Relaxed structures: GaAl3As3Sb

In GaAl3As3Sb, every Sb atom was replaced by P or Bi. Each began in the structure of GaAl3As3Sb, and the atoms and the lattice relaxed within its symmetry.

GaAl3As3Sb (R3m), relaxed in r2SCAN (our DFT code):
{"group": "R3m", "cell": {"a": 8.206, "c": 10.041}, "sites": [["Al", "9b", 0.1732, 0.3464, 0.3359], ["As", "9b", 0.1668, 0.3335, 0.5827], ["Ga", "3a", 0, 0, 0.9931], ["Sb", "3a", 0, 0, 0.2512]]}

GaAl3As3Sb (R3m), relaxed in r2SCAN-L (VASP):
{"group": "R3m", "cell": {"a": 8.206, "c": 10.039}, "sites": [["Al", "9b", 0.1731, 0.3462, 0.3358], ["As", "9b", 0.0005, 0.5002, 0.2492], ["Ga", "3a", 0, 0, 0.9935], ["Sb", "3a", 0, 0, 0.2516]]}

GaAl3As3P (R3m), relaxed in r2SCAN (our DFT code):
{"group": "R3m", "cell": {"a": 7.954, "c": 9.741}, "sites": [["Al", "9b", 0.0059, 0.503, 0.9988], ["As", "9b", 0.0009, 0.5004, 0.2501], ["Ga", "3a", 0, 0, 0.0036], ["P", "3a", 0, 0, 0.2499]]}

GaAl3As3P (R3m), relaxed in PBEsol (our DFT code):
{"group": "R3m", "cell": {"a": 7.945, "c": 9.73}, "sites": [["Al", "9b", 0.0063, 0.5032, 0.9988], ["As", "9b", 0.0007, 0.5003, 0.2502], ["Ga", "3a", 0, 0, 0.0036], ["P", "3a", 0, 0, 0.2494]]}

GaAl3As3P (R3m), relaxed in r2SCAN-L (VASP):
{"group": "R3m", "cell": {"a": 7.946, "c": 9.729}, "sites": [["Al", "9b", 0.0074, 0.5037, 0.9989], ["As", "9b", 0.0021, 0.5011, 0.2503], ["Ga", "3a", 0, 0, 0.0026], ["P", "3a", 0, 0, 0.2497]]}

GaAl3As3Bi (R3m), relaxed in r2SCAN (our DFT code):
{"group": "R3m", "cell": {"a": 8.27, "c": 10.11}, "sites": [["Al", "9b", 0.1754, 0.3507, 0.3365], ["As", "9b", 0.1669, 0.3337, 0.5824], ["Bi", "3a", 0, 0, 0.2524], ["Ga", "3a", 0, 0, 0.991]]}

GaAl3As3Bi (R3m), relaxed in r2SCAN-L (VASP):
{"group": "R3m", "cell": {"a": 8.276, "c": 10.118}, "sites": [["Al", "9b", 0.1759, 0.3518, 0.3363], ["As", "9b", 0, 0.5, 0.2486], ["Bi", "3a", 0, 0, 0.2535], ["Ga", "3a", 0, 0, 0.9917]]}
